Relaxed structures: Ti2Ru3RhAl2

In Ti2Ru3RhAl2, one Ru atom in 12 (next to 2 Al, 2 Rh, 4 Ru and 6 Ti) was replaced by Fe, Ni or W. All runs used one cell of 32 atoms, in which the atoms and the lattice relaxed.

Ti2Ru3RhAl2 (Pmm2), relaxed in r2SCAN:
{"group": "Pmm2", "cell": {"a": 3.041, "b": 4.268, "c": 8.536}, "sites": [["Al", "1a", 0, 0, 0.9997], ["Al", "1b", 0, 0.5, 0.7479], ["Rh", "1d", 0.5, 0.5, 0.9961], ["Ru", "1c", 0.5, 0, 0.2491], ["Ru", "1c", 0.5, 0, 0.7533], ["Ru", "1d", 0.5, 0.5, 0.4973], ["Ti", "1a", 0, 0, 0.51], ["Ti", "1b", 0, 0.5, 0.2466]]}

Ti2Ru3RhAl2 (Pmm2), relaxed in PBEsol:
{"group": "Pmm2", "cell": {"a": 3.029, "b": 4.244, "c": 8.506}, "sites": [["Al", "1a", 0, 0, 0], ["Al", "1b", 0, 0.5, 0.7477], ["Rh", "1d", 0.5, 0.5, 0.9964], ["Ru", "1c", 0.5, 0, 0.2497], ["Ru", "1c", 0.5, 0, 0.7528], ["Ru", "1d", 0.5, 0.5, 0.4968], ["Ti", "1a", 0, 0, 0.5097], ["Ti", "1b", 0, 0.5, 0.2469]]}

Ti2Ru3RhAl2 (Pmm2), relaxed in HSE06:
{"group": "Pmm2", "cell": {"a": 3.028, "b": 4.265, "c": 8.485}, "sites": [["Al", "1a", 0, 0, 0.7468], ["Al", "1b", 0, 0.5, 0.0005], ["Rh", "1c", 0.5, 0, 0.9962], ["Ru", "1c", 0.5, 0, 0.4969], ["Ru", "1d", 0.5, 0.5, 0.2494], ["Ru", "1d", 0.5, 0.5, 0.7532], ["Ti", "1a", 0, 0, 0.2468], ["Ti", "1b", 0, 0.5, 0.5102]]}

Fe substituting for Ru (next to 2 Al, 2 Rh, 4 Ru and 6 Ti) in Ti2Ru3RhAl2 (Pmm2), 1 in 12, relaxed in r2SCAN:
{"group": "Fmm2", "cell": {"a": 8.515, "b": 12.134, "c": 17.035}, "sites": [["Al", "8c", 0, 0.123, 0.6238], ["Al", "8c", 0, 0.125, 0.1249], ["Al", "16e", 0.2498, 0.125, 0.2512], ["Fe", "4a", 0, 0, 0.4992], ["Rh", "8b", 0.25, 0.25, 0.127], ["Rh", "8d", 0.2489, 0, 0.6264], ["Ru", "4a", 0, 0, 0.0005], ["Ru", "4a", 0, 0, 0.2481], ["Ru", "4a", 0, 0, 0.7486], ["Ru", "8b", 0.25, 0.25, 0.3765], ["Ru", "8c", 0, 0.2491, 0.5006], ["Ru", "8c", 0, 0.2498, 0.7482], ["Ru", "8d", 0.2485, 0, 0.377], ["Ti", "8c", 0, 0.1241, 0.3712], ["Ti", "8c", 0, 0.1253, 0.8703], ["Ti", "16e", 0.247, 0.1239, 0.5018]]}

Fe substituting for Ru (next to 2 Al, 2 Rh, 4 Ru and 6 Ti) in Ti2Ru3RhAl2 (Pmm2), 1 in 12, relaxed in PBEsol:
{"group": "Fmm2", "cell": {"a": 8.465, "b": 12.084, "c": 16.981}, "sites": [["Al", "8c", 0, 0.1232, 0.6236], ["Al", "8c", 0, 0.1251, 0.1248], ["Al", "16e", 0.2498, 0.1251, 0.2513], ["Fe", "4a", 0, 0, 0.4986], ["Rh", "8b", 0.25, 0.25, 0.1268], ["Rh", "8d", 0.2491, 0, 0.6264], ["Ru", "4a", 0, 0, 0.0002], ["Ru", "4a", 0, 0, 0.2484], ["Ru", "4a", 0, 0, 0.7487], ["Ru", "8b", 0.25, 0.25, 0.3768], ["Ru", "8c", 0, 0.2494, 0.5004], ["Ru", "8c", 0, 0.2498, 0.7485], ["Ru", "8d", 0.2486, 0, 0.3771], ["Ti", "8c", 0, 0.1241, 0.3714], ["Ti", "8c", 0, 0.1253, 0.8705], ["Ti", "16e", 0.2465, 0.1238, 0.5016]]}

Fe substituting for Ru (next to 2 Al, 2 Rh, 4 Ru and 6 Ti) in Ti2Ru3RhAl2 (Pmm2), 1 in 12, relaxed in HSE06:
{"group": "Fmm2", "cell": {"a": 8.513, "b": 12.086, "c": 16.928}, "sites": [["Al", "8c", 0, 0.1229, 0.6233], ["Al", "8c", 0, 0.1249, 0.1245], ["Al", "16e", 0.2497, 0.1248, 0.2517], ["Fe", "4a", 0, 0, 0.4996], ["Rh", "8b", 0.25, 0.25, 0.1271], ["Rh", "8d", 0.2488, 0, 0.6262], ["Ru", "4a", 0, 0, 0.0003], ["Ru", "4a", 0, 0, 0.2481], ["Ru", "4a", 0, 0, 0.7486], ["Ru", "8b", 0.25, 0.25, 0.3767], ["Ru", "8c", 0, 0.249, 0.5005], ["Ru", "8c", 0, 0.2499, 0.7482], ["Ru", "8d", 0.2483, 0, 0.3773], ["Ti", "8c", 0, 0.1242, 0.371], ["Ti", "8c", 0, 0.1253, 0.87], ["Ti", "16e", 0.2476, 0.124, 0.5017]]}

Ni substituting for Ru (next to 2 Al, 2 Rh, 4 Ru and 6 Ti) in Ti2Ru3RhAl2 (Pmm2), 1 in 12, relaxed in r2SCAN:
{"group": "Fmm2", "cell": {"a": 8.527, "b": 12.148, "c": 17.04}, "sites": [["Al", "8c", 0, 0.1244, 0.6251], ["Al", "8c", 0, 0.1257, 0.1253], ["Al", "16e", 0.2498, 0.1254, 0.7509], ["Ni", "4a", 0, 0, 0.4993], ["Rh", "8b", 0.25, 0.25, 0.1262], ["Rh", "8d", 0.2484, 0, 0.6259], ["Ru", "4a", 0, 0, 0.0007], ["Ru", "4a", 0, 0, 0.2486], ["Ru", "4a", 0, 0, 0.7491], ["Ru", "8b", 0.25, 0.25, 0.3768], ["Ru", "8c", 0, 0.2479, 0.5006], ["Ru", "8c", 0, 0.2498, 0.2493], ["Ru", "8d", 0.2476, 0, 0.3775], ["Ti", "8c", 0, 0.125, 0.8699], ["Ti", "8c", 0, 0.1256, 0.3696], ["Ti", "16e", 0.2485, 0.1253, 0.0016]]}

Ni substituting for Ru (next to 2 Al, 2 Rh, 4 Ru and 6 Ti) in Ti2Ru3RhAl2 (Pmm2), 1 in 12, relaxed in PBEsol:
{"group": "Fmm2", "cell": {"a": 8.482, "b": 12.102, "c": 16.975}, "sites": [["Al", "8c", 0, 0.1242, 0.6247], ["Al", "8c", 0, 0.1256, 0.1252], ["Al", "16e", 0.2499, 0.1254, 0.7511], ["Ni", "4a", 0, 0, 0.499], ["Rh", "8b", 0.25, 0.25, 0.1262], ["Rh", "8d", 0.2488, 0, 0.626], ["Ru", "4a", 0, 0, 0.0004], ["Ru", "4a", 0, 0, 0.2489], ["Ru", "4a", 0, 0, 0.7491], ["Ru", "8b", 0.25, 0.25, 0.3771], ["Ru", "8c", 0, 0.2482, 0.5003], ["Ru", "8c", 0, 0.2498, 0.2494], ["Ru", "8d", 0.2477, 0, 0.3777], ["Ti", "8c", 0, 0.125, 0.87], ["Ti", "8c", 0, 0.1256, 0.3698], ["Ti", "16e", 0.2487, 0.1253, 0.0015]]}

Ni substituting for Ru (next to 2 Al, 2 Rh, 4 Ru and 6 Ti) in Ti2Ru3RhAl2 (Pmm2), 1 in 12, relaxed in HSE06:
{"group": "Fmm2", "cell": {"a": 8.51, "b": 12.097, "c": 16.965}, "sites": [["Al", "8c", 0, 0.125, 0.6253], ["Al", "8c", 0, 0.1259, 0.125], ["Al", "16e", 0.2496, 0.1255, 0.7513], ["Ni", "4a", 0, 0, 0.4991], ["Rh", "8b", 0.25, 0.25, 0.126], ["Rh", "8d", 0.2481, 0, 0.6257], ["Ru", "4a", 0, 0, 0.0006], ["Ru", "4a", 0, 0, 0.2487], ["Ru", "4a", 0, 0, 0.7492], ["Ru", "8b", 0.25, 0.25, 0.377], ["Ru", "8c", 0, 0.2478, 0.5005], ["Ru", "8c", 0, 0.2496, 0.2495], ["Ru", "8d", 0.2477, 0, 0.3776], ["Ti", "8c", 0, 0.1249, 0.87], ["Ti", "8c", 0, 0.1258, 0.3693], ["Ti", "16e", 0.248, 0.1255, 0.0014]]}

W substituting for Ru (next to 2 Al, 2 Rh, 4 Ru and 6 Ti) in Ti2Ru3RhAl2 (Pmm2), 1 in 12, relaxed in r2SCAN:
{"group": "Fmm2", "cell": {"a": 8.524, "b": 12.19, "c": 17.186}, "sites": [["Al", "8c", 0, 0.1252, 0.1252], ["Al", "8c", 0, 0.1277, 0.6279], ["Al", "16e", 0.2498, 0.1251, 0.7507], ["Rh", "8b", 0.25, 0.25, 0.1275], ["Rh", "8d", 0.2492, 0, 0.1273], ["Ru", "4a", 0, 0, 0.0008], ["Ru", "4a", 0, 0, 0.2481], ["Ru", "4a", 0, 0, 0.7482], ["Ru", "8b", 0.25, 0.25, 0.3757], ["Ru", "8c", 0, 0.2489, 0.5006], ["Ru", "8c", 0, 0.2496, 0.2486], ["Ru", "8d", 0.2493, 0, 0.8752], ["Ti", "8c", 0, 0.1245, 0.8701], ["Ti", "8c", 0, 0.1252, 0.3692], ["Ti", "16e", 0.2497, 0.125, 0.0014], ["W", "4a", 0, 0, 0.5001]]}

W substituting for Ru (next to 2 Al, 2 Rh, 4 Ru and 6 Ti) in Ti2Ru3RhAl2 (Pmm2), 1 in 12, relaxed in PBEsol:
{"group": "Fmm2", "cell": {"a": 8.482, "b": 12.14, "c": 17.111}, "sites": [["Al", "8c", 0, 0.1252, 0.1251], ["Al", "8c", 0, 0.1276, 0.6275], ["Al", "16e", 0.2498, 0.1251, 0.7508], ["Rh", "8b", 0.25, 0.25, 0.1274], ["Rh", "8d", 0.2494, 0, 0.1271], ["Ru", "4a", 0, 0, 0.0005], ["Ru", "4a", 0, 0, 0.2484], ["Ru", "4a", 0, 0, 0.7484], ["Ru", "8b", 0.25, 0.25, 0.376], ["Ru", "8c", 0, 0.2492, 0.5003], ["Ru", "8c", 0, 0.2496, 0.2489], ["Ru", "8d", 0.2492, 0, 0.8755], ["Ti", "8c", 0, 0.1246, 0.8703], ["Ti", "8c", 0, 0.1253, 0.3695], ["Ti", "16e", 0.2493, 0.1251, 0.0013], ["W", "4a", 0, 0, 0.4994]]}
